Relaxed structures: MgSiO3

In MgSiO3, a fraction x of the Si atoms was replaced by Sn. Every composition used one cell of 10 atoms with 2 of these sites, and the atoms and the lattice relaxed.

MgSiO3 (Cmcm), relaxed in PBEsol (VASP):
{"group": "Cmcm", "cell": {"a": 2.693, "b": 9.107, "c": 6.666}, "sites": [["Mg", "4c", 0, 0.2599, 0.75], ["O", "4c", 0, 0.0729, 0.25], ["O", "8f", 0, 0.3731, 0.0557], ["Si", "4a", 0, 0, 0]]}

Mg2SnSiO6 (C2/m), relaxed in r2SCAN (VASP):
{"group": "C2/m", "cell": {"a": 9.434, "b": 2.848, "c": 7.082, "beta": 94.7}, "sites": [["Mg", "4i", 0.2389, 0.5, 0.7227], ["O", "4i", 0.0832, 0, 0.7327], ["O", "4i", 0.1212, 0.5, 0.4516], ["O", "4i", 0.145, 0.5, 0.0841], ["Si", "2c", 0, 0, 0.5], ["Sn", "2a", 0, 0, 0]]}

MgSnO3 (Cmcm), unstable to distortion according to a learned potential, relaxed in PBEsol (VASP):
{"group": "Cmcm", "cell": {"a": 3.005, "b": 9.797, "c": 7.379}, "sites": [["Mg", "4c", 0, 0.2593, 0.75], ["O", "4c", 0, 0.0985, 0.25], ["O", "8f", 0, 0.3625, 0.0683], ["Sn", "4a", 0, 0, 0]]}
